Crystal record: Rb3K3Cu2O2 (P-4m2)

This crystal was derived from Rb3K3Au2O2 (P-4m2; itself made from K3AuO by substitution) by replacing Au by Cu.

PBE: plane-wave DFT (VASP), gave the structure
SevenNet-0: machine-learned potential, relaxed for itself

Computing times, on virtual CPUs of a shared server
Method | k-points | One run
PBE (VASP) | 5×5×3 | 3.9 min on 1 CPU
SevenNet-0 | n/a | under 1 s on 1 CPU
One run is the wall time to compute the 10-atom cell from scratch, at fixed geometry with those k-points, plus any analysis of its bands, orbitals and charges, which differs between methods.

Band gap (eV): PBE gives 0.24
Formation energy (eV/atom): PBE gives −0.403, SevenNet-0 gives −0.382
Volume per atom (Å³): PBE gives 33.28, SevenNet-0 gives 33.40
Bulk modulus (GPa): PBE gives 15, SevenNet-0 gives 19
Shear modulus (GPa): PBE gives 10, SevenNet-0 gives 10
Highest TO phonon at Γ (cm⁻¹): PBE gives 267, SevenNet-0 gives 254

The PBE gap is so narrow that the bands may be crossed or inverted.

At 0 K, PBE finds no imaginary vibration at the zone centre, though SevenNet-0 finds it unstable, with imaginary vibration in a supercell of 40 atoms (down to 26i cm⁻¹).

The crystal is tetragonal (P-4m2). Its primitive cell in extended XYZ format, in Å:
10
Lattice="3.8928 0 3.8928 3.8928 0 -3.8928 0 10.9801 0" pbc="T T T"
O 3.893 2.831 0
O 3.893 8.149 0
K 1.946 2.833 -1.946
K 3.893 5.49 0
K 1.946 8.147 1.946
Rb 3.893 0 0
Rb 1.946 2.79 1.946
Rb 1.946 8.19 -1.946
Cu 0 0 0
Cu 0 5.49 0